Crystal record: VRh8 (I4/mmm)

The starting structure is a calculated one, made by putting other elements into a structure from the Materials Project or the Crystallography Open Database and relaxing it with the learned potential PET-OMat.

Method
We optimised the atoms and lattice with plane-wave r2SCAN in our DFT code, keeping the symmetry. We then ran the hybrid HSE06 (our DFT code) on the result. For comparison we relaxed it with PBEsol (our DFT code) and the machine-learned potential PET-OMAD-S.

Computing times, on virtual CPUs of a shared AMD EPYC server
Method | k-points | One run
r2SCAN (our DFT code) | 9×9×9 | 73 s on 1 CPU
r2SCAN (VASP) | 9×9×9 | not given
PBEsol (our DFT code) | 9×9×9 | 47 s on 1 CPU
MS1 (VASP) | 9×9×9 | not given
r2SCAN+SOC (our DFT code) | 9×9×9 | 2.2 min on 2 CPUs
HSE06 (our DFT code) | 9×9×9 | 49 s on 16 CPUs
HSEsol (our DFT code) | 9×9×9 | 66 s on 16 CPUs
PET-OMAD-S | n/a | under 1 s on 1 CPU
One run is the wall time to compute the 9-atom cell from scratch, at fixed geometry with those k-points, plus any analysis of its bands, orbitals and charges, which differs between methods.

HSE06 tends to make a metal's bands too wide and its moments too large, so a GGA is often nearer to measurement. The density of states is a broadened average over interpolated bands, and can be 20% or more from the value at the Fermi level itself.

Structure
The crystal is tetragonal (I4/mmm). Its primitive cell in POSCAR format:
VRh8
1.0
-4.0237 4.0237 1.8906
4.0237 -4.0237 1.8906
4.0237 4.0237 -1.8906
V Rh
1 8
Direct
0 0 0
0.338 0.338 0.6761
0.662 0.662 0.3239
0.338 0.662 0
0.662 0.338 0
0 0.33 0.33
0 0.67 0.67
0.33 0 0.33
0.67 0 0.67

Properties
Formation energy (eV/atom): r2SCAN gives −0.192, PBEsol gives −0.179, PET-OMAD-S gives −0.180
Volume per atom (Å³): r2SCAN gives 13.60, PBEsol gives 13.39, PET-OMAD-S gives 13.35
Bulk modulus (GPa): PBEsol gives 289, PET-OMAD-S gives 273
Density of states at E_F (states/eV per atom): r2SCAN gives 1.03, HSE06 gives 0.73, PBEsol gives 1.09
Shear modulus (GPa): PBEsol gives 167, PET-OMAD-S gives 165
Debye temperature from elasticity (K): PBEsol gives 518, PET-OMAD-S gives 515

It has no band gap in r2SCAN, and the states at the Fermi level are mainly Rh d. It has none in HSE06 or HSEsol either.

Stability
At 0 K, PBEsol finds no imaginary vibration at the zone centre.